Relaxed structures: ScCu2

In ScCu2, every Cu atom was replaced by Zn or Ag. Each began in the structure of ScCu2, and the atoms and the lattice relaxed within its symmetry.

ScZn2 (I4/mmm), relaxed in LDA (SIESTA):
{"group": "I4/mmm", "cell": {"a": 2.917, "c": 10.761}, "sites": [["Sc", "2a", 0, 0, 0], ["Zn", "4e", 0, 0, 0.3196]]}

ScAg2 (I4/mmm), held on the lattice of ScCu2, relaxed in LDA (SIESTA):
{"group": "I4/mmm", "cell": {"a": 3.194, "c": 8.113}, "sites": [["Ag", "4e", 0, 0, 0.3336], ["Sc", "2a", 0, 0, 0]]}
